Hexagonal Sc3CoGa3Sn2 from first principles

The starting structure is a calculated one from the Alexandria database (agm002354762).

VASP relaxed the cell in r2SCAN, with PBE PAW potentials (Sc_sv, Co, Ga_d, Sn_d), a 450 eV cutoff, Gaussian smearing of 0.1 eV. A copy was also relaxed with PBEsol (GPAW) and the machine-learned potential MACE-MPA-0.

Computing times, on virtual CPUs of a shared Intel Xeon server
Method | k-points | One run
r2SCAN (VASP) | 5×5×8 | not given
r2SCAN (GPAW) | 5×5×8 | 8.8 min on 8 CPUs
PBEsol (GPAW) | 5×5×8 | 92 s on 4 CPUs
r2SCAN-L (VASP) | 5×5×8 | not given
MACE-MPA-0 | n/a | under 1 s on 1 CPU
One run is the wall time to compute the 9-atom cell from scratch, at fixed geometry with those k-points, plus any analysis of its bands, orbitals and charges, which differs between methods.

The properties listed below are for a state with no moment on Co. The density of states is a broadened average over interpolated bands, and can be 20% or more from the value at the Fermi level itself.

{"space_group": "P-62m (No. 189)", "abc_angstrom": [6.976, 6.976, 4.045], "angles": [90, 90, 120], "sites": [["Sc", "3f", 0, 0.6297, 0], ["Co", "1a", 0, 0, 0], ["Ga", "3g", 0, 0.2221, 0.5], ["Sn", "2d", 0.3333, 0.6667, 0.5]]}

Formation energy (eV/atom): r2SCAN gives −0.561, PBEsol gives −0.600, MACE-MPA-0 gives −0.524
Volume per atom (Å³): r2SCAN gives 18.94, PBEsol gives 18.49, MACE-MPA-0 gives 19.34
Bulk modulus (GPa): MACE-MPA-0 gives 76
Density of states at E_F (states/eV per atom): r2SCAN gives 0.41, PBEsol gives 0.39
Shear modulus (GPa): MACE-MPA-0 gives 34
Debye temperature from elasticity (K): MACE-MPA-0 gives 292
Highest phonon at Γ (cm⁻¹): PBEsol gives 248, MACE-MPA-0 gives 215

It has no band gap in r2SCAN, and the states at the Fermi level are mainly Sc d and Co d.

At 0 K, PBEsol finds no imaginary vibration at the zone centre.